Relaxed structures: Ta3NbAs3P

In Ta3NbAs3P, one Nb atom in 4 was replaced by Ti or W. All runs used one cell of 32 atoms, in which the atoms and the lattice relaxed.

Ti substituting for Nb in Ta3NbAs3P (C2), 1 in 4, relaxed in PBE (VASP):
32
Lattice="5.1493 -1.7101 -5.8343 -5.1493 1.7101 -5.8343 6.8762 6.8716 0" pbc="T T T"
As 0.02 0.005 -10.706
As 3.445 3.44 -10.674
Ta 1.716 0.004 -8.712
Ti 1.721 3.434 -8.72
Ta 5.16 3.437 -8.711
Nb 5.159 6.87 -8.722
P 0.008 1.718 -7.802
As 3.417 1.732 -7.788
P 3.434 5.15 -7.802
As 6.878 5.155 -7.778
Ta 0.006 0.049 -5.871
Ta 3.435 -0.031 -5.872
Ta -0.012 3.39 -5.869
Ta 6.866 3.401 -5.872
Ta 3.454 3.478 -5.869
Ta 3.436 6.818 -5.871
As -1.742 1.71 -4.87
As 1.739 1.729 -4.874
As 1.702 5.139 -4.874
As 5.184 5.158 -4.87
As 8.572 5.153 -4.871
As 5.146 1.718 -4.84
Nb -0.002 1.721 -2.892
Ta 3.431 1.721 -2.876
Nb 3.444 5.147 -2.892
Ta 6.876 5.154 -2.878
P 1.721 3.434 -1.96
As 5.175 3.426 -1.954
P 5.159 6.87 -1.96
As 1.713 0.002 -1.944
Ta 1.725 1.757 -0.038
Ta 5.156 5.189 -0.037

W substituting for Nb in Ta3NbAs3P (C2), 1 in 4, relaxed in PBE (VASP):
32
Lattice="5.1585 -1.7104 -5.8156 -5.1585 1.7104 -5.8156 6.8809 6.8503 0" pbc="T T T"
As 0.023 0.001 -10.674
As 3.452 3.429 -10.66
Ta 1.721 -0.005 -8.68
W 1.721 3.425 -8.694
Ta 5.155 3.425 -8.669
Nb 5.161 6.85 -8.707
P 0.02 1.732 -7.788
As 3.424 1.727 -7.754
P 3.421 5.117 -7.788
As 6.883 5.138 -7.754
Ta 0.017 0.058 -5.859
Ta 3.425 6.791 -5.859
Ta 3.432 -0.041 -5.846
Ta 6.883 0.055 -5.844
Ta -0.006 3.374 -5.847
Ta 6.876 3.373 -5.844
Ta 3.447 3.475 -5.847
As -1.745 1.697 -4.862
As 8.577 5.138 -4.858
As 5.187 5.152 -4.862
As 1.745 1.72 -4.843
As 5.148 1.71 -4.844
As 1.696 5.129 -4.843
Nb -0.008 1.719 -2.885
Ta 3.445 1.714 -2.853
Nb 3.449 5.13 -2.885
Ta 6.879 5.144 -2.865
P 1.721 3.425 -1.959
P 5.161 6.85 -1.957
As 1.717 0.001 -1.938
As 5.176 3.412 -1.939
Ta 5.168 5.18 -0.03
